Relaxed structures: Ge4S2SeTe

In Ge4S2SeTe, a fraction x of the S atoms was replaced by O. Every composition used one cell of 8 atoms with 2 of these sites, and the atoms and the lattice relaxed.

Ge4S2SeTe (Pm), relaxed in rVV10:
{"group": "Pm", "cell": {"a": 4.608, "b": 3.914, "c": 11.101, "beta": 90.13}, "sites": [["Ge", "1a", 0.6317, 0, 0.3901], ["Ge", "1a", 0.8689, 0, 0.8637], ["Ge", "1b", 0.0795, 0.5, 0.1285], ["Ge", "1b", 0.3693, 0.5, 0.6263], ["S", "1a", 0.0233, 0, 0.6511], ["S", "1b", 0.5221, 0.5, 0.8387], ["Se", "1b", 0.0052, 0.5, 0.3615], ["Te", "1a", 0.4999, 0, 0.1401]]}
